Relaxed structures: Au2Pd3Sn2

In Au2Pd3Sn2, one Au atom in 8 was replaced by Ga or Cd. All runs used one cell of 28 atoms, in which the atoms and the lattice relaxed.

Au2Pd3Sn2 (C2/m), relaxed in r2SCAN:
{"group": "C2/m", "cell": {"a": 8.978, "b": 4.114, "c": 6.728, "beta": 99.64}, "sites": [["Au", "4i", 0.1374, 0, 0.4176], ["Pd", "2a", 0, 0, 0], ["Pd", "4i", 0.2208, 0.5, 0.1564], ["Sn", "4i", 0.0814, 0.5, 0.7594]]}

Au2Pd3Sn2 (C2/m), relaxed in PBEsol:
{"group": "C2/m", "cell": {"a": 8.989, "b": 4.065, "c": 6.633, "beta": 99.41}, "sites": [["Au", "4i", 0.1379, 0, 0.4183], ["Pd", "2a", 0, 0, 0], ["Pd", "4i", 0.2213, 0.5, 0.1551], ["Sn", "4i", 0.0801, 0.5, 0.7563]]}

Au2Pd3Sn2 (C2/m), relaxed in HSE06:
{"group": "C2/m", "cell": {"a": 8.865, "b": 4.129, "c": 6.804, "beta": 100.79}, "sites": [["Au", "4i", 0.1371, 0, 0.4177], ["Pd", "2a", 0, 0, 0], ["Pd", "4i", 0.2219, 0.5, 0.1598], ["Sn", "4i", 0.0811, 0.5, 0.7632]]}

Au2Pd3Sn2 (C2/m), relaxed in HSE12s:
{"group": "C2/m", "cell": {"a": 8.714, "b": 4.165, "c": 6.897, "beta": 102.14}, "sites": [["Au", "4i", 0.1371, 0, 0.4168], ["Pd", "2a", 0, 0, 0], ["Pd", "4i", 0.223, 0.5, 0.1632], ["Sn", "4i", 0.0809, 0.5, 0.7674]]}

Ga substituting for Au in Au2Pd3Sn2 (C2/m), 1 in 8, relaxed in r2SCAN:
28
Lattice="1.2146 4.1434 -6.6508 1.2146 -4.1434 -6.6508 -8.9889 0 0.2048" pbc="T T T"
Pd -6.572 0 -12.916
Pd -0.224 0 -12.202
Sn -2.888 0 -11.716
Ga -5.522 0 -10.408
Au 0.931 0 -9.551
Au -3.986 -2.132 -9.307
Au -3.986 2.132 -9.307
Sn -2.265 0 -8.229
Sn -6.85 -2.149 -7.942
Sn -6.85 2.149 -7.942
Pd -5.191 0 -7.809
Pd -0.621 -2.037 -7.648
Pd -0.621 2.037 -7.648
Pd -3.342 -2 -6.582
Pd -3.342 2 -6.582
Pd -7.767 0 -6.432
Pd -1.567 0 -5.539
Pd -5.997 -2.165 -5.332
Pd -5.997 2.165 -5.332
Sn 0.138 -2 -5.014
Sn -4.397 0 -5.018
Sn 0.138 2 -5.014
Au -2.529 -2.134 -3.788
Au -2.529 2.134 -3.788
Au -7.128 0 -3.658
Au -0.829 0 -2.687
Sn -3.484 0 -1.487
Pd -6.333 0 -0.926

Ga substituting for Au in Au2Pd3Sn2 (C2/m), 1 in 8, relaxed in PBEsol:
28
Lattice="1.1088 4.0576 -6.4513 1.1088 -4.0576 -6.4513 -9.1642 0 0.0237" pbc="T T T"
Pd -6.959 0 -12.657
Pd -0.482 0 -11.903
Sn -3.18 0 -11.42
Ga -5.879 0 -10.217
Au 0.546 0 -9.213
Au -4.293 -2.043 -9.144
Au -4.293 2.043 -9.144
Sn -2.422 0 -8.114
Sn -7.125 -2.103 -7.926
Sn -7.125 2.103 -7.926
Pd -5.446 0 -7.57
Pd -0.757 -2.018 -7.452
Pd -0.757 2.018 -7.452
Pd -3.493 -1.956 -6.493
Pd -3.493 1.956 -6.493
Pd 1.1 0 -6.432
Pd -1.675 0 -5.466
Pd -6.187 -2.105 -5.377
Pd -6.187 2.105 -5.377
Sn -4.552 0 -4.897
Sn 0.032 -1.963 -4.824
Sn 0.032 1.963 -4.824
Au -2.69 -2.038 -3.742
Au -7.285 0 -3.722
Au -2.69 2.038 -3.742
Au -0.831 0 -2.659
Sn -3.584 0 -1.579
Pd -6.466 0 -0.991

Ga substituting for Au in Au2Pd3Sn2 (C2/m), 1 in 8, relaxed in HSE06:
28
Lattice="1.2532 4.1797 -6.7461 1.2532 -4.1797 -6.7461 -8.7757 0 0.2989" pbc="T T T"
Pd -6.285 0 -13.089
Pd -0.094 0 -12.355
Sn -2.723 0 -11.827
Ga -5.345 0 -10.467
Au 0.935 0 -9.644
Au -3.746 -2.169 -9.387
Au -3.746 2.169 -9.387
Sn -2.148 0 -8.267
Sn -6.566 -2.156 -7.959
Sn -6.566 2.156 -7.959
Pd -4.967 0 -7.912
Pd -0.525 -2.042 -7.752
Pd -0.525 2.042 -7.752
Pd -3.237 -2.018 -6.607
Pd -3.237 2.018 -6.607
Pd -7.466 0 -6.426
Pd -1.478 0 -5.597
Pd -5.841 -2.205 -5.288
Pd -5.841 2.205 -5.288
Sn 0.184 -2.018 -5.12
Sn -4.271 0 -5.053
Sn 0.184 2.018 -5.12
Au -2.393 -2.165 -3.816
Au -2.393 2.165 -3.816
Au -6.912 0 -3.608
Au -0.776 0 -2.731
Sn -3.363 0 -1.444
Pd -6.152 0 -0.873

Cd substituting for Au in Au2Pd3Sn2 (C2/m), 1 in 8, relaxed in r2SCAN:
28
Lattice="1.2013 4.1627 -6.7401 1.2013 -4.1627 -6.7401 -8.8682 0 0.2027" pbc="T T T"
Pd 2.389 0 -13.427
Pd -0.212 0 -12.34
Sn -2.923 0 -11.851
Cd -5.619 0 -10.46
Au 0.614 0 -9.558
Au -3.936 -2.127 -9.412
Au -3.936 2.127 -9.412
Sn -2.265 0 -8.306
Sn -6.692 -2.115 -8.093
Sn -6.692 2.115 -8.093
Pd -0.585 -2.049 -7.808
Pd -0.585 2.049 -7.808
Pd -5.032 0 -7.693
Pd -3.248 -2.058 -6.651
Pd -3.248 2.058 -6.651
Pd -7.656 0 -6.534
Pd -1.515 0 -5.642
Pd -5.902 -2.114 -5.449
Pd -5.902 2.114 -5.449
Sn 0.156 -2.02 -5.162
Sn 0.156 2.02 -5.162
Sn -4.262 0 -5.007
Au -2.505 -2.113 -3.864
Au -2.505 2.113 -3.864
Au -6.994 0 -3.732
Au -0.771 0 -2.783
Sn -3.415 0 -1.477
Pd -6.229 0 -0.936

Cd substituting for Au in Au2Pd3Sn2 (C2/m), 1 in 8, relaxed in PBEsol:
28
Lattice="1.0892 4.0706 -6.5248 1.0892 -4.0706 -6.5248 -9.0766 0 0.0116" pbc="T T T"
Pd 2.155 0 -12.973
Pd -0.496 0 -12.039
Sn -3.238 0 -11.526
Cd -5.979 0 -10.29
Au 0.407 0 -9.286
Au -4.251 -2.067 -9.236
Au -4.251 2.067 -9.236
Sn -2.465 0 -8.169
Sn -7.029 -2.078 -8.05
Sn -7.029 2.078 -8.05
Pd -0.758 -2.016 -7.56
Pd -0.758 2.016 -7.56
Pd -5.327 0 -7.543
Pd -3.448 -2 -6.543
Pd 1.089 0 -6.522
Pd -3.448 2 -6.543
Pd -6.132 -2.058 -5.474
Pd -1.652 0 -5.535
Pd -6.132 2.058 -5.474
Sn 0.048 -1.982 -4.942
Sn -4.46 0 -4.914
Sn 0.048 1.982 -4.942
Au -2.659 -2.055 -3.794
Au -7.218 0 -3.778
Au -2.659 2.055 -3.794
Au -0.826 0 -2.73
Sn -3.537 0 -1.576
Pd -6.401 0 -0.994

Cd substituting for Au in Au2Pd3Sn2 (C2/m), 1 in 8, relaxed in HSE06:
28
Lattice="1.2341 4.1576 -6.7784 1.2341 -4.1576 -6.7784 -8.8207 0 0.2555" pbc="T T T"
Pd 2.452 0 -13.508
Pd -0.14 0 -12.388
Sn -2.841 0 -11.896
Cd -5.541 0 -10.474
Au 0.643 0 -9.599
Au -3.841 -2.128 -9.438
Au -3.841 2.128 -9.438
Sn -2.208 0 -8.311
Sn -6.608 -2.112 -8.079
Sn -6.608 2.112 -8.079
Pd -0.541 -2.05 -7.846
Pd -0.541 2.05 -7.846
Pd -4.965 0 -7.718
Pd -3.198 -2.06 -6.661
Pd -3.198 2.06 -6.661
Pd -7.571 0 -6.518
Pd -1.473 0 -5.651
Pd -5.838 -2.113 -5.429
Pd -5.838 2.113 -5.429
Sn 0.184 -2.016 -5.203
Sn 0.184 2.016 -5.203
Sn -4.21 0 -5.027
Au -2.465 -2.105 -3.866
Au -2.465 2.105 -3.866
Au -6.923 0 -3.704
Au -0.735 0 -2.798
Sn -3.386 0 -1.451
Pd -6.191 0 -0.913

Cd substituting for Au in Au2Pd3Sn2 (C2/m), 1 in 8, relaxed in HSE12s:
28
Lattice="1.2408 4.1581 -6.7872 1.2408 -4.1581 -6.7872 -8.7953 0 0.2691" pbc="T T T"
Pd 2.463 0 -13.526
Pd -0.123 0 -12.397
Sn -2.816 0 -11.908
Cd -5.511 0 -10.477
Au 0.654 0 -9.609
Au -3.815 -2.128 -9.441
Au -3.815 2.128 -9.441
Sn -2.188 0 -8.306
Sn -6.573 -2.111 -8.071
Sn -6.573 2.111 -8.071
Pd -0.528 -2.052 -7.855
Pd -0.528 2.052 -7.855
Pd -4.939 0 -7.722
Pd -3.178 -2.06 -6.662
Pd -3.178 2.06 -6.662
Pd -7.54 0 -6.513
Pd -1.462 0 -5.651
Pd -5.813 -2.115 -5.426
Pd -5.813 2.115 -5.426
Sn 0.189 -2.015 -5.218
Sn 0.189 2.015 -5.218
Sn -4.194 0 -5.034
Au -2.452 -2.103 -3.864
Au -2.452 2.103 -3.864
Au -6.891 0 -3.7
Au -0.721 0 -2.802
Sn -3.372 0 -1.441
Pd -6.171 0 -0.904
